Relaxed structures: AgAl4

In AgAl4, one Ag atom in 5 was replaced by Li, Pd or Cd. All runs used one cell of 25 atoms, in which the atoms and the lattice relaxed.

AgAl4 (I4/mmm), relaxed in r2SCAN (VASP):
{"group": "I4/mmm", "cell": {"a": 2.855, "c": 19.805}, "sites": [["Ag", "2a", 0, 0, 0], ["Al", "4e", 0, 0, 0.2], ["Al", "4e", 0, 0, 0.3996]]}

AgAl4 (I4/mmm), relaxed in vdW-DF2 (VASP):
{"group": "I4/mmm", "cell": {"a": 2.935, "c": 20.571}, "sites": [["Ag", "2a", 0, 0, 0], ["Al", "4e", 0, 0, 0.2009], ["Al", "4e", 0, 0, 0.3974]]}

Li substituting for Ag in AgAl4 (I4/mmm), 1 in 5, relaxed in r2SCAN (VASP):
{"group": "I4/m", "cell": {"a": 6.352, "c": 19.861}, "sites": [["Ag", "8h", 0.111, 0.303, 0.5], ["Al", "4e", 0, 0, 0.1995], ["Al", "4e", 0, 0, 0.4001], ["Al", "16i", 0.0977, 0.3, 0.2998], ["Al", "16i", 0.1, 0.299, 0.1004], ["Li", "2a", 0, 0, 0]]}

Li substituting for Ag in AgAl4 (I4/mmm), 1 in 5, relaxed in PBEsol (VASP):
{"group": "I4/m", "cell": {"a": 6.382, "c": 19.798}, "sites": [["Ag", "8h", 0.1094, 0.3027, 0.5], ["Al", "4e", 0, 0, 0.1989], ["Al", "4e", 0, 0, 0.402], ["Al", "16i", 0.0974, 0.3001, 0.3003], ["Al", "16i", 0.0999, 0.299, 0.0986], ["Li", "2a", 0, 0, 0]]}

Li substituting for Ag in AgAl4 (I4/mmm), 1 in 5, relaxed in vdW-DF2 (VASP):
{"group": "I4/m", "cell": {"a": 6.52, "c": 20.569}, "sites": [["Ag", "8h", 0.122, 0.3045, 0.5], ["Al", "4e", 0, 0, 0.201], ["Al", "4e", 0, 0, 0.3987], ["Al", "16i", 0.0972, 0.3, 0.2991], ["Al", "16i", 0.0994, 0.2983, 0.1026], ["Li", "2a", 0, 0, 0]]}

Pd substituting for Ag in AgAl4 (I4/mmm), 1 in 5, relaxed in r2SCAN (VASP):
{"group": "I4/m", "cell": {"a": 6.378, "c": 19.577}, "sites": [["Ag", "8h", 0.0993, 0.2993, 0.5], ["Al", "4e", 0, 0, 0.2011], ["Al", "4e", 0, 0, 0.3995], ["Al", "16i", 0.0978, 0.2949, 0.098], ["Al", "16i", 0.1011, 0.3016, 0.3012], ["Pd", "2a", 0, 0, 0]]}

Pd substituting for Ag in AgAl4 (I4/mmm), 1 in 5, relaxed in PBEsol (VASP):
{"group": "I4/m", "cell": {"a": 6.409, "c": 19.52}, "sites": [["Ag", "8h", 0.0993, 0.2991, 0.5], ["Al", "4e", 0, 0, 0.2008], ["Al", "4e", 0, 0, 0.4011], ["Al", "16i", 0.0976, 0.2948, 0.0962], ["Al", "16i", 0.1013, 0.3018, 0.3017], ["Pd", "2a", 0, 0, 0]]}

Pd substituting for Ag in AgAl4 (I4/mmm), 1 in 5, relaxed in vdW-DF2 (VASP):
{"group": "I4/m", "cell": {"a": 6.558, "c": 20.234}, "sites": [["Ag", "8h", 0.0989, 0.2993, 0.5], ["Al", "4e", 0, 0, 0.2025], ["Al", "4e", 0, 0, 0.3972], ["Al", "16i", 0.0973, 0.2935, 0.0996], ["Al", "16i", 0.1016, 0.3025, 0.3009], ["Pd", "2a", 0, 0, 0]]}

Cd substituting for Ag in AgAl4 (I4/mmm), 1 in 5, relaxed in r2SCAN (VASP):
{"group": "I4/m", "cell": {"a": 6.401, "c": 19.987}, "sites": [["Ag", "8h", 0.097, 0.2997, 0.5], ["Al", "4e", 0, 0, 0.1995], ["Al", "4e", 0, 0, 0.399], ["Al", "16i", 0.0994, 0.2988, 0.2988], ["Al", "16i", 0.1019, 0.304, 0.1026], ["Cd", "2a", 0, 0, 0]]}

Cd substituting for Ag in AgAl4 (I4/mmm), 1 in 5, relaxed in PBEsol (VASP):
{"group": "I4/m", "cell": {"a": 6.429, "c": 19.914}, "sites": [["Ag", "8h", 0.0967, 0.2998, 0.5], ["Al", "4e", 0, 0, 0.1988], ["Al", "4e", 0, 0, 0.4012], ["Al", "16i", 0.0994, 0.2989, 0.2994], ["Al", "16i", 0.1022, 0.3043, 0.1006], ["Cd", "2a", 0, 0, 0]]}

Cd substituting for Ag in AgAl4 (I4/mmm), 1 in 5, relaxed in vdW-DF2 (VASP):
{"group": "I4/m", "cell": {"a": 6.595, "c": 20.747}, "sites": [["Ag", "8h", 0.095, 0.2997, 0.5], ["Al", "4e", 0, 0, 0.1996], ["Al", "4e", 0, 0, 0.3971], ["Al", "16i", 0.0995, 0.2985, 0.2981], ["Al", "16i", 0.1024, 0.3051, 0.1047], ["Cd", "2a", 0, 0, 0]]}
